Relaxed structures: ZnSiN2

In ZnSiN2, every Zn atom was replaced by Mg or Cd. Each began in the structure of ZnSiN2, and the atoms and the lattice relaxed within its symmetry.

MgSiN2 (R3m), relaxed in PBE (Quantum ESPRESSO):
{"group": "R3m", "cell": {"a": 3.098, "c": 15.996}, "sites": [["Mg", "3a", 0, 0, 0.5653], ["N", "3a", 0, 0, 0.4291], ["N", "3a", 0, 0, 0.95], ["Si", "3a", 0, 0, 0.0529]]}

CdSiN2 (R3m), relaxed in PBE (Quantum ESPRESSO):
{"group": "R3m", "cell": {"a": 3.167, "c": 17.303}, "sites": [["Cd", "3a", 0, 0, 0.4413], ["N", "3a", 0, 0, 0.0403], ["N", "3a", 0, 0, 0.5753], ["Si", "3a", 0, 0, 0.9458]]}

CdSiN2 (R3m), held on the lattice of ZnSiN2, relaxed in PBE (Quantum ESPRESSO):
{"group": "R3m", "cell": {"a": 3.083, "c": 15.673}, "sites": [["Cd", "3a", 0, 0, 0.3928], ["N", "3a", 0, 0, 0.2589], ["N", "3a", 0, 0, 0.7925], ["Si", "3a", 0, 0, 0.8937]]}
